Relaxed structures: Co2Ni3Cu3

Biaxial strain was applied to Co2Ni3Cu3 in the (110) plane. Positive strain is tensile. The atoms and the rest of the lattice relaxed, so that the only stress is the imposed one.

Co2Ni3Cu3 (P4mm), -1% biaxial strain in the (110) plane, spin-polarized, relaxed in PBEsol (VASP):
{"group": "Cmm2", "cell": {"a": 3.46, "b": 3.541, "c": 13.9}, "sites": [["Co", "2a", 0, 0, 0.9908], ["Co", "2b", 0, 0.5, 0.8737], ["Cu", "2a", 0, 0, 0.2503], ["Cu", "2b", 0, 0.5, 0.1201], ["Cu", "2b", 0, 0.5, 0.3803], ["Ni", "2a", 0, 0, 0.5069], ["Ni", "2a", 0, 0, 0.7505], ["Ni", "2b", 0, 0.5, 0.6275]]}

Co2Ni3Cu3 (P4mm), +1% biaxial strain in the (110) plane, spin-polarized, relaxed in PBEsol (VASP):
{"group": "Cmm2", "cell": {"a": 3.448, "b": 3.53, "c": 14.181}, "sites": [["Co", "2a", 0, 0, 0.0096], ["Co", "2b", 0, 0.5, 0.127], ["Cu", "2a", 0, 0, 0.7496], ["Cu", "2b", 0, 0.5, 0.6193], ["Cu", "2b", 0, 0.5, 0.8802], ["Ni", "2a", 0, 0, 0.2495], ["Ni", "2a", 0, 0, 0.4926], ["Ni", "2b", 0, 0.5, 0.3722]]}

Co2Ni3Cu3 (P4mm), +2% biaxial strain in the (110) plane, spin-polarized, relaxed in PBEsol (VASP):
{"group": "Cmm2", "cell": {"a": 3.4, "b": 3.565, "c": 14.321}, "sites": [["Co", "2a", 0, 0, 0.0097], ["Co", "2b", 0, 0.5, 0.1274], ["Cu", "2a", 0, 0, 0.7496], ["Cu", "2b", 0, 0.5, 0.6191], ["Cu", "2b", 0, 0.5, 0.8803], ["Ni", "2a", 0, 0, 0.2496], ["Ni", "2a", 0, 0, 0.4923], ["Ni", "2b", 0, 0.5, 0.3721]]}

Co2Ni3Cu3 (P4mm), +2% biaxial strain in the (110) plane, other dimensions held, spin-polarized, relaxed in PBEsol (VASP):
{"group": "Cmm2", "cell": {"a": 3.495, "b": 3.565, "c": 14.321}, "sites": [["Co", "2a", 0, 0, 0.0108], ["Co", "2b", 0, 0.5, 0.1271], ["Cu", "2a", 0, 0, 0.7496], ["Cu", "2b", 0, 0.5, 0.6186], ["Cu", "2b", 0, 0.5, 0.8809], ["Ni", "2a", 0, 0, 0.2494], ["Ni", "2a", 0, 0, 0.4917], ["Ni", "2b", 0, 0.5, 0.3719]]}
